Tetragonal CaFeC from first principles

The starting structure is a calculated one from the Open Quantum Materials Database.

Method
Our DFT code relaxed the cell in r2SCAN, with our DFT code's soft PAW datasets, plane waves to 500 eV, Gaussian smearing of 0.1 eV. That geometry also served for the hybrid HSE06 (our DFT code). A copy was also relaxed with PBEsol (our DFT code) and the machine-learned potential MACE-MPA-0.

Computing times, on virtual CPUs of a shared AMD EPYC server
Method | k-points | One run
r2SCAN (our DFT code) | 11×11×5 | 30 s on 1 CPU
r2SCAN (VASP) | 11×11×5 | not given
PBEsol (our DFT code) | 11×11×5 | 20 s on 1 CPU
mBEEF (VASP) | 11×11×5 | not given
r2SCAN (our DFT code, second run) | 11×11×5 | 21 s on 1 CPU
HSE06 (our DFT code) | 10×10×5 | 53 s on 6 CPUs
HSE12s (our DFT code) | 10×10×5 | 41 s on 6 CPUs
MACE-MPA-0 | n/a | under 1 s on 1 CPU
One run is the wall time to compute the 6-atom cell from scratch, at fixed geometry with those k-points, plus any analysis of its bands, orbitals and charges, which differs between methods.

The properties listed below are for a state with no moment on Fe. The formation energy's elemental references include diamond-cubic C. HSE06 tends to make a metal's bands too wide and its moments too large, so a GGA is often nearer to measurement. The density of states is a broadened average over interpolated bands, and can be 20% or more from the value at the Fermi level itself.

Structure
The crystal is tetragonal (P4/nmm). Its primitive cell in fractional coordinates:
a, b, c = 3.442, 3.442, 8.082 Å; α, β, γ = 90°, 90°, 90°
C 0.5 0 0.896
C 0 0.5 0.104
Ca 0.5 0 0.2917
Ca 0 0.5 0.7083
Fe 0 0 0
Fe 0.5 0.5 0

Properties
Formation energy (eV/atom): r2SCAN gives −0.022, PBEsol gives −0.199, MACE-MPA-0 gives −0.168
Volume per atom (Å³): r2SCAN gives 15.96, PBEsol gives 15.59, MACE-MPA-0 gives 16.59
Bulk modulus (GPa): PBEsol gives 68, MACE-MPA-0 gives 61
Density of states at E_F (states/eV per atom): r2SCAN gives 0.55, HSE06 gives 0.28, PBEsol gives 0.59
Shear modulus (GPa): PBEsol gives 46, MACE-MPA-0 gives 35
Debye temperature from elasticity (K): PBEsol gives 455, MACE-MPA-0 gives 404
Highest phonon at Γ (cm⁻¹): PBEsol gives 607, MACE-MPA-0 gives 510

It has no band gap in r2SCAN. It has none in HSE06 or HSE12s either.

Stability
At 0 K, PBEsol finds no imaginary vibration at the zone centre.